Relaxed structures: Li2SnS3

One point defect at a time was put into Li2SnS3: Sn-on-S antisite (site 2 of 3); Sn vacancy (site 2 of 2); S interstitial. The perfect cell has 24 atoms. Its lattice was held, and the atoms relaxed.

Li2SnS3 (C2/c), relaxed in r2SCAN:
{"group": "C2/c", "cell": {"a": 6.421, "b": 11.125, "c": 12.451, "beta": 99.87}, "sites": [["Li", "4d", 0.25, 0.25, 0.5], ["Li", "4e", 0, 0.4172, 0.25], ["Li", "8f", 0.2431, 0.0852, 0.9999], ["S", "8f", 0.112, 0.0828, 0.6306], ["S", "8f", 0.1347, 0.4079, 0.6288], ["S", "8f", 0.1352, 0.2425, 0.1305], ["Sn", "4e", 0, 0.0835, 0.25], ["Sn", "4e", 0, 0.2501, 0.75]]}

Li2SnS3 (C2/c), relaxed in PBEsol:
{"group": "C2/c", "cell": {"a": 6.37, "b": 11.038, "c": 12.324, "beta": 99.89}, "sites": [["Li", "4d", 0.25, 0.25, 0.5], ["Li", "4e", 0, 0.4173, 0.25], ["Li", "8f", 0.2435, 0.0852, 0.9999], ["S", "8f", 0.1139, 0.0828, 0.6291], ["S", "8f", 0.133, 0.4091, 0.6272], ["S", "8f", 0.1335, 0.2436, 0.129], ["Sn", "4e", 0, 0.0835, 0.25], ["Sn", "4e", 0, 0.2501, 0.75]]}

A neutral Sn-on-S antisite (site 2 of 3) in Li2SnS3 (C2/c), 24-atom cell, relaxed in r2SCAN:
24
Lattice="-6.421 0 0 -3.2105 5.5627 0 2.1347 0 -12.2671" pbc="T T T"
Li -2.49 2.5 -12.167
Sn -4.162 5.369 -11.509
S -3.285 0.52 -10.851
S -0.393 2.18 -10.866
Sn -4.723 2.893 -9.015
Sn -1.725 4.583 -9.022
Li -1.732 1.082 -8.651
S 0.57 1.013 -7.647
S -6.002 4.63 -7.575
S -2.713 2.821 -7.344
Li -3.879 0.975 -6.147
Li -6.943 2.806 -6.137
Li -3.732 4.69 -6.109
S -1.556 1.045 -4.551
S -4.798 2.715 -4.532
S -8.153 4.687 -4.527
Li -5.905 4.665 -3.163
Sn -5.929 0.96 -3.096
Sn -2.693 2.826 -3.131
S -3.8 1.032 -1.681
S -6.983 2.854 -1.66
S -3.802 4.67 -1.646
Li -0.74 1.203 -0.02
Li -8.672 4.033 -0.028

A neutral Sn-on-S antisite (site 2 of 3) in Li2SnS3 (C2/c), 24-atom cell, relaxed in PBEsol:
24
Lattice="-6.3704 0 -0.0001 -3.1852 5.5192 -0.0001 2.1176 0 -12.1409" pbc="T T T"
Li -2.488 2.498 -12.051
Sn -4.107 5.28 -11.371
S -3.27 0.536 -10.712
S -0.417 2.181 -10.715
Sn -4.658 2.836 -8.96
Sn -1.692 4.51 -8.963
Li -1.703 1.062 -8.573
S 0.577 0.979 -7.575
S -5.929 4.577 -7.506
S -2.678 2.781 -7.25
Li -3.846 0.945 -6.084
Li -6.862 2.776 -6.083
Li -3.701 4.658 -6.069
S -1.552 1.041 -4.524
S -4.771 2.707 -4.506
S -8.087 4.659 -4.496
Li -5.868 4.645 -3.152
Sn -5.888 0.963 -3.051
Sn -2.679 2.815 -3.091
S -3.763 1.018 -1.631
S -6.917 2.891 -1.61
S -3.83 4.649 -1.598
Li -0.752 1.209 -0.023
Li -8.618 4.015 -0.027

A neutral Sn vacancy (site 2 of 2) in Li2SnS3 (C2/c), 24-atom cell, spin-polarized, relaxed in r2SCAN:
23
Lattice="-6.421 0 0 -3.2105 5.5627 0 2.1347 0 -12.2671" pbc="T T T"
Li 0.517 0.857 -12.24
Li -2.624 2.834 -12.194
Li -6.057 4.666 -12.134
S -3.945 0.957 -10.655
S -3.791 4.543 -10.741
S -0.535 2.826 -10.594
Li -1.609 0.875 -9.2
Sn -4.82 2.843 -9.2
S -2.684 2.826 -7.807
S 0.727 0.957 -7.746
S -5.849 4.543 -7.659
Li -3.583 4.666 -6.266
Li -3.736 0.857 -6.161
Li -0.595 2.834 -6.207
S -1.545 1.024 -4.57
S -4.749 2.684 -4.543
S -8.115 4.639 -4.526
Sn -5.887 0.937 -3.067
Sn -2.677 2.772 -3.067
Li -5.887 4.632 -3.067
S -3.808 1.024 -1.563
S -7.025 2.684 -1.591
S -3.66 4.639 -1.608

A neutral Sn vacancy (site 2 of 2) in Li2SnS3 (C2/c), 24-atom cell, spin-polarized, relaxed in PBEsol (doubtful):
23
Lattice="-6.3704 0 -0.0001 -3.1852 5.5192 -0.0001 2.1176 0 -12.1409" pbc="T T T"
Li 0.59 0.886 -12.073
Li -2.609 2.815 -12.075
Li -5.998 4.595 -12.042
S -3.866 4.547 -10.678
S -3.713 1.044 -10.619
S -0.463 2.667 -10.609
Li -1.597 0.881 -9.106
Sn -4.782 2.789 -9.106
S 0.519 1.044 -7.593
S -2.731 2.667 -7.603
S -5.698 4.547 -7.533
Li -3.567 4.595 -6.17
Li -3.784 0.886 -6.138
Li -0.585 2.815 -6.136
S -1.545 0.998 -4.533
S -4.727 2.682 -4.508
S -8.029 4.604 -4.498
Sn -5.841 0.928 -3.035
Sn -2.656 2.75 -3.035
Li -5.841 4.607 -3.035
S -6.955 2.682 -1.562
S -3.653 4.604 -1.573
S -3.767 0.998 -1.538

A neutral S interstitial in Li2SnS3 (C2/c), 24-atom cell, relaxed in r2SCAN:
25
Lattice="-6.421 0 0 -3.2105 5.5627 0 2.1347 0 -12.2671" pbc="T T T"
Li 0.54 0.943 -12.259
Li -2.72 2.754 -12.263
Li -5.893 4.598 -12.263
S -3.817 0.91 -10.864
S -3.713 4.571 -10.884
S -0.511 2.814 -10.847
Li -1.614 0.905 -9.377
Sn -4.829 2.779 -9.42
Sn -1.604 4.626 -9.418
S 0.669 0.89 -7.99
S -2.777 2.882 -7.997
S -5.957 4.509 -7.964
Li -3.898 1.151 -6.389
Li -3.482 4.631 -6.399
Li -6.704 3.22 -6.058
S -1.505 1.122 -5.916
S -4.808 2.605 -4.505
S -8.188 4.562 -4.509
S -1.709 0.757 -3.972
Sn -5.812 0.902 -2.917
Sn -2.737 2.837 -2.922
Li -6.021 4.405 -2.907
S -3.818 0.985 -1.467
S -7.014 2.695 -1.499
S -3.668 4.605 -1.48

A neutral S interstitial in Li2SnS3 (C2/c), 24-atom cell, relaxed in PBEsol:
25
Lattice="-6.3704 0 -0.0001 -3.1852 5.5192 -0.0001 2.1176 0 -12.1409" pbc="T T T"
Li 0.543 0.94 -12.136
S -3.773 0.904 -10.773
S -0.512 2.785 -10.754
S -3.687 4.55 -10.79
Li -1.597 0.904 -9.297
Sn -4.786 2.759 -9.32
Sn -1.593 4.595 -9.314
S 0.632 0.897 -7.881
S -2.728 2.837 -7.889
S -5.884 4.516 -7.868
Li -3.909 1.063 -6.282
Li -3.501 4.523 -6.295
Li -6.65 3.194 -6.03
S -1.497 1.113 -5.889
S -4.765 2.612 -4.49
S -8.102 4.543 -4.494
S -1.699 0.743 -3.94
Sn -5.757 0.909 -2.89
Sn -2.709 2.828 -2.893
Li -5.972 4.377 -2.862
S -6.952 2.686 -1.456
S -3.664 4.578 -1.451
S -3.769 0.962 -1.437
Li -4.802 2.742 0
Li -7.975 4.565 0.001
